Relaxed structures: CoPdO3

One point defect at a time was put into CoPdO3: O vacancy; Pd vacancy; Co interstitial. The perfect cell has 40 atoms. Its lattice was held, and the atoms relaxed.

A neutral O vacancy in CoPdO3 (R-3), 40-atom cell, relaxed in r2SCAN:
39
Lattice="-4.9575 2.8622 -4.6269 0 -5.7244 -4.6269 -4.9575 -2.8622 4.6269" pbc="T T T"
Co -4.947 -2.845 -7.059
O -4.084 -1.571 -5.974
O -4.287 -4.193 -5.847
O -6.422 -2.766 -5.846
Pd -2.472 -4.277 -4.899
Pd -4.949 -0.041 -4.889
Pd -7.354 -4.234 -4.836
Pd -5.032 -2.97 -4.243
O -8.229 -5.508 -3.405
O -0.99 -4.388 -3.355
O -8.06 -2.927 -3.385
O -3.448 -0.085 -3.361
O -3.316 -5.594 -3.303
O -3.189 -2.989 -3.345
O -5.756 -1.285 -3.345
O -5.628 1.344 -3.321
Co -4.951 -5.753 -2.464
Co -7.425 -1.406 -2.463
Co -2.487 -1.449 -2.466
Co -7.469 -4.255 -2.205
Co -2.486 -4.309 -2.158
Co -4.945 0.004 -2.151
O -6.484 -5.561 -1.413
O -4.378 -7.062 -1.281
O -4.154 -4.475 -1.286
O -6.742 -2.769 -1.315
O -1.796 -2.784 -1.273
O -8.945 -1.354 -1.273
O -3.974 -1.356 -1.267
O -1.672 -0.175 -1.278
O -6.604 -0.135 -1.243
Pd -4.954 -2.872 -0.249
Pd -4.985 -5.756 0.241
Pd -7.434 -1.421 0.24
Pd -2.464 -1.429 0.265
O -5.649 -1.523 1.248
O -5.771 -4.152 1.259
O -3.449 -2.924 1.29
Co -4.983 -2.866 2.468

A neutral O vacancy in CoPdO3 (R-3), 40-atom cell, relaxed in PBEsol:
39
Lattice="-4.9404 2.8523 -4.6133 0 -5.7047 -4.6133 -4.9404 -2.8523 4.6133" pbc="T T T"
Co -4.929 -2.837 -7.048
O -4.068 -1.593 -5.935
O -4.291 -4.19 -5.834
O -6.411 -2.751 -5.846
Pd -2.469 -4.261 -4.889
Pd -4.931 -0.049 -4.883
Pd -7.351 -4.219 -4.842
Pd -5.04 -2.982 -4.224
O -8.198 -5.498 -3.378
O -8.044 -2.923 -3.363
O -3.309 -5.539 -3.316
O -0.978 -4.371 -3.337
O -3.179 -2.967 -3.336
O -5.748 -1.285 -3.334
O -3.44 -0.093 -3.348
O -5.598 1.338 -3.32
Co -4.946 -5.701 -2.476
Co -7.405 -1.405 -2.466
Co -2.478 -1.439 -2.468
Co -7.417 -4.258 -2.186
Co -2.477 -4.283 -2.148
Co -4.933 0 -2.143
O -6.441 -5.556 -1.379
O -4.325 -7.054 -1.276
O -4.139 -4.454 -1.29
O -6.719 -2.764 -1.314
O -1.794 -2.774 -1.274
O -8.91 -1.349 -1.273
O -3.959 -1.342 -1.266
O -1.66 -0.174 -1.275
O -6.582 -0.143 -1.25
Pd -4.938 -2.851 -0.255
Pd -7.405 -1.423 0.248
Pd -4.956 -5.723 0.25
Pd -2.456 -1.422 0.27
O -5.759 -4.119 1.262
O -3.441 -2.921 1.285
O -5.62 -1.5 1.257
Co -4.956 -2.851 2.473

A neutral Pd vacancy in CoPdO3 (R-3), 40-atom cell, relaxed in r2SCAN:
{"group": "R3", "cell": {"a": 9.915, "c": 13.881}, "sites": [["Co", "3a", 0, 0, 0.1544], ["Co", "3a", 0, 0, 0.8362], ["Co", "9b", 0.0003, 0.5022, 0.1578], ["Co", "9b", 0.1627, 0.334, 0.1798], ["O", "9b", 0.0067, 0.1554, 0.242], ["O", "9b", 0.0076, 0.6894, 0.578], ["O", "9b", 0.0133, 0.1858, 0.5719], ["O", "9b", 0.0145, 0.3416, 0.0908], ["O", "9b", 0.0165, 0.8367, 0.0913], ["O", "9b", 0.1598, 0.6808, 0.0918], ["O", "9b", 0.1601, 0.1417, 0.7573], ["O", "9b", 0.1764, 0.4884, 0.5756], ["Pd", "3a", 0, 0, 0.3518], ["Pd", "9b", 0.0031, 0.5016, 0.65], ["Pd", "9b", 0.0192, 0.5096, 0.3504]]}

A neutral Pd vacancy in CoPdO3 (R-3), 40-atom cell, relaxed in PBEsol:
{"group": "R3", "cell": {"a": 9.881, "c": 13.84}, "sites": [["Co", "3a", 0, 0, 0.1539], ["Co", "3a", 0, 0, 0.8366], ["Co", "9b", 0.1628, 0.3334, 0.1801], ["Co", "9b", 0.1651, 0.8317, 0.4909], ["O", "9b", 0.0074, 0.1553, 0.2417], ["O", "9b", 0.0074, 0.6892, 0.5774], ["O", "9b", 0.0127, 0.187, 0.5714], ["O", "9b", 0.0157, 0.342, 0.091], ["O", "9b", 0.0172, 0.8378, 0.0917], ["O", "9b", 0.1586, 0.68, 0.0925], ["O", "9b", 0.1609, 0.1404, 0.7574], ["O", "9b", 0.1764, 0.0208, 0.9083], ["Pd", "3a", 0, 0, 0.3527], ["Pd", "9b", 0.0028, 0.5018, 0.6492], ["Pd", "9b", 0.0186, 0.5095, 0.3515]]}

A neutral Co interstitial in CoPdO3 (R-3), 40-atom cell, relaxed in r2SCAN:
{"group": "R-3", "cell": {"a": 9.915, "c": 13.881}, "sites": [["Co", "3a", 0, 0, 0], ["Co", "6c", 0, 0, 0.3621], ["Co", "18f", 0.0001, 0.4958, 0.3371], ["O", "18f", 0.0016, 0.8449, 0.2755], ["O", "18f", 0.0038, 0.3178, 0.9259], ["O", "18f", 0.0045, 0.1679, 0.0697], ["O", "18f", 0.037, 0.8488, 0.5809], ["Pd", "6c", 0, 0, 0.176], ["Pd", "18f", 0.006, 0.5094, 0.8592]]}

A neutral Co interstitial in CoPdO3 (R-3), 40-atom cell, relaxed in PBEsol:
{"group": "R-3", "cell": {"a": 9.881, "c": 13.84}, "sites": [["Co", "3a", 0, 0, 0], ["Co", "6c", 0, 0, 0.3625], ["Co", "18f", 0.0012, 0.4983, 0.3379], ["O", "18f", 0.0009, 0.1563, 0.725], ["O", "18f", 0.0015, 0.317, 0.9263], ["O", "18f", 0.0032, 0.1681, 0.0694], ["O", "18f", 0.0344, 0.848, 0.5817], ["Pd", "6c", 0, 0, 0.1758], ["Pd", "18f", 0.0061, 0.5098, 0.859]]}
